Crystal record: Li2SbNbS6 (R-3)

This crystal was modelled from Li2TaNbO6 (R-3; itself made from LiNbO3 by substitution) by replacing O by S, then replacing Ta by Sb.

Method
The geometry is from PBEsol (VASP, 520 eV cutoff) under symmetry constraints. Values from the machine-learned potential SevenNet-l3i5 follow a separate relaxation.

Computing times, on virtual CPUs of a shared server
Method | k-points | One run
PBEsol (VASP) | 6×6×6 | 3.8 min on 2 CPUs
SevenNet-l3i5 | n/a | under 1 s on 1 CPU
One run is the wall time to compute the 10-atom cell from scratch, at fixed geometry with those k-points, plus any analysis of its bands, orbitals and charges, which differs between methods.

A machine-learned potential finds that this structure, once disturbed, distorts and gains at least 65 meV per atom. The formation energy's elemental references include the S8 molecule.

Structure
data_Li2SbNbS6
_symmetry_space_group_name_H-M 'R-3'
_symmetry_Int_Tables_number 148
_cell_length_a 6.275
_cell_length_b 6.275
_cell_length_c 16.992
_cell_angle_alpha 90
_cell_angle_beta 90
_cell_angle_gamma 120
loop_
_atom_site_label
_atom_site_fract_x
_atom_site_fract_y
_atom_site_fract_z
Li1 0 0 0.1876
S1 0.006 0.3547 0.2468
Nb1 0 0 0.5
Sb1 0 0 0

Li has 6 S at 2.43 to 2.69 and 1 Sb at 3.19 Å; Nb has 6 S at 2.43 Å.

Stability
At 0 K, SevenNet-l3i5 finds it unstable, with imaginary vibration at the zone centre (down to 84i cm⁻¹).

Properties
Band gap (eV): PBEsol gives 0.12
Formation energy (eV/atom): PBEsol gives −0.646, SevenNet-l3i5 gives −0.595
Volume per atom (Å³): PBEsol gives 19.32, SevenNet-l3i5 gives 20.14
Bulk modulus (GPa): SevenNet-l3i5 gives 34